Relaxed structures: GeSb2SeTe3

In a sheet of GeSb2SeTe3, every Sb atom was replaced by Sc or Bi. Each began in the structure of GeSb2SeTe3, and the atoms and the in-plane lattice relaxed within its symmetry.

A sheet of GeSc2SeTe3, relaxed in PBEsol (VASP):
7
Lattice="3.9605 0 0 -1.9803 3.4299 0 0 0 24.0286" pbc="T T F"
Te 0 0 6.847
Sc 1.98 1.143 8.459
Te 0 2.287 10.365
Sc 0 0 12.203
Te 1.98 1.143 13.894
Ge 0 2.287 16.223
Se 0 0 17.499

A sheet of GeBi2SeTe3, relaxed in PBEsol (VASP):
7
Lattice="4.1987 0 0 -2.0993 3.6362 0 0 0 24.7865" pbc="T T F"
Te 0 0 6.816
Bi 2.099 1.212 8.616
Te 0 2.424 10.721
Bi 0 0 12.836
Te 2.099 1.212 14.669
Ge 0 2.424 16.734
Se 0 0 17.845
